Computed properties of ZrHf3Si4 (Pmm2)

This crystal was built from ZrTi3Si4 (Pmm2; itself made from TiSi by substitution) by replacing Ti by Ta, then replacing Ta by Hf.

Method
VASP relaxed the cell in PBEsol, with PBE PAW potentials (Si, Zr_sv, Hf_pv), a 450 eV cutoff, Gaussian smearing of 0.1 eV. A copy was also relaxed with the machine-learned potential PET-OMat-S.

Computing times, on virtual CPUs of a shared server
Method | k-points | One run
PBEsol (VASP) | 10×5×7 | 2.5 min on 1 CPU
rSCAN (VASP) | 10×5×7 | 4.4 min on 2 CPUs
PET-OMat-S | n/a | under 1 s on 1 CPU
One run is the wall time to compute the 8-atom cell from scratch, at fixed geometry with those k-points, plus any analysis of its bands, orbitals and charges, which differs between methods.

A machine-learned potential finds that this structure, once disturbed, distorts and gains at least 358 meV per atom. The density of states is a broadened average over interpolated bands, and can be 20% or more from the value at the Fermi level itself.

Structure
The crystal is orthorhombic (Pmm2). Its primitive cell in POSCAR format:
ZrHf3Si4
1.0
3.8796 0 0
0 7.6523 0
0 0 4.6029
Si Hf Zr
4 3 1
Direct
0 0.7515 0.5499
0 0.2485 0.5499
0.5 0.2489 0.0513
0.5 0.7511 0.0513
0 0.5 0.057
0.5 0 0.5447
0 0 0.0446
0.5 0.5 0.5572

Stability
At 0 K, PET-OMat-S finds it unstable, with imaginary vibration at the zone centre (down to 97i cm⁻¹).

Properties
Property | PBEsol | PET-OMat-S
Formation energy (eV/atom) | −0.563 | −0.487
Volume per atom (Å³) | 17.08 | 17.91
Density of states at E_F (states/eV per atom) | 0.47 | n/a

It has no band gap in PBEsol. With 14×6×10 k-points in place of 10×5×7, PBEsol gives a density of states at E_F of 0.42 states/eV per atom.